Relaxed structures: CaSi2

One point defect at a time was put into CaSi2: Si vacancy (site 1 of 2); Si vacancy (site 2 of 2); Si interstitial. The perfect cell has 24 atoms. Its lattice was held, and the atoms relaxed.

A neutral Si vacancy (site 2 of 2) in CaSi2 (R-3m), 24-atom cell, relaxed in r2SCAN (VASP):
{"group": "R3m", "cell": {"a": 7.738, "c": 30.382}, "sites": [["Ca", "3a", 0, 0, 0.4152], ["Ca", "3a", 0, 0, 0.5805], ["Ca", "9b", 0.0088, 0.5044, 0.5804], ["Ca", "9b", 0.1673, 0.3345, 0.7537], ["Si", "3a", 0, 0, 0.1542], ["Si", "3a", 0, 0, 0.6824], ["Si", "3a", 0, 0, 0.8455], ["Si", "9b", 0.0003, 0.5002, 0.317], ["Si", "9b", 0.0017, 0.5009, 0.8481], ["Si", "9b", 0.0036, 0.5018, 0.1537], ["Si", "9b", 0.0119, 0.506, 0.6822]]}

A neutral Si vacancy (site 2 of 2) in CaSi2 (R-3m), 24-atom cell, relaxed in PBEsol (VASP):
{"group": "R3m", "cell": {"a": 7.705, "c": 29.862}, "sites": [["Ca", "3a", 0, 0, 0.0798], ["Ca", "3a", 0, 0, 0.9165], ["Ca", "9b", 0.0078, 0.5039, 0.0797], ["Ca", "9b", 0.1671, 0.3343, 0.2544], ["Si", "3a", 0, 0, 0.1831], ["Si", "3a", 0, 0, 0.3453], ["Si", "3a", 0, 0, 0.6542], ["Si", "9b", 0.001, 0.5005, 0.8163], ["Si", "9b", 0.0014, 0.5007, 0.348], ["Si", "9b", 0.0037, 0.5019, 0.6536], ["Si", "9b", 0.0117, 0.5059, 0.1827]]}

A neutral Si interstitial in CaSi2 (R-3m), 24-atom cell, relaxed in r2SCAN (VASP):
25
Lattice="-3.8691 6.7015 0 -3.8691 -6.7015 0 0 4.4677 10.1275" pbc="T T T"
Si -5.881 -1.221 0.406
Si -2.012 -1.221 0.406
Si -3.947 2.153 0.38
Si -3.947 -4.6 0.498
Ca -3.947 -0.062 2.396
Ca -5.845 3.221 2.459
Ca -2.048 3.221 2.459
Ca -3.947 6.462 2.553
Si -5.149 -1.616 4.565
Si -2.744 -1.616 4.565
Si -5.937 1.011 4.594
Si -1.956 1.011 4.594
Si -3.947 4.289 4.672
Si -3.947 6.57 5.6
Si -3.947 0.174 5.716
Si -5.835 3.205 5.69
Si -2.058 3.205 5.69
Ca -3.947 -2.271 7.592
Ca -5.918 1.031 7.765
Ca -1.975 1.031 7.765
Ca -3.947 4.351 7.759
Si -5.897 5.482 9.736
Si -1.996 5.482 9.736
Si -3.947 8.869 9.712
Si -3.947 2.098 9.777

A neutral Si interstitial in CaSi2 (R-3m), 24-atom cell, relaxed in PBEsol (VASP):
25
Lattice="-3.8526 6.673 0 -3.8526 -6.673 0 0 4.4486 9.9539" pbc="T T T"
Si -5.846 -1.219 0.399
Si -2.014 -1.219 0.399
Si -3.93 2.154 0.361
Si -3.93 -4.604 0.487
Ca -3.93 -0.046 2.337
Ca -5.835 3.214 2.395
Ca -2.025 3.214 2.395
Ca -3.93 6.422 2.477
Si -5.149 -1.571 4.504
Si -2.71 -1.571 4.504
Si -5.933 1.009 4.483
Si -1.926 1.009 4.483
Si -3.93 4.239 4.566
Si -3.93 6.511 5.516
Si -3.93 0.232 5.637
Si -5.828 3.173 5.606
Si -2.031 3.173 5.606
Ca -3.93 -2.242 7.479
Ca -3.93 4.312 7.64
Ca -5.904 1.017 7.656
Ca -1.956 1.017 7.656
Si -3.93 2.07 9.623
Si -5.865 5.452 9.572
Si -1.995 5.452 9.572
Si -3.93 8.849 9.554
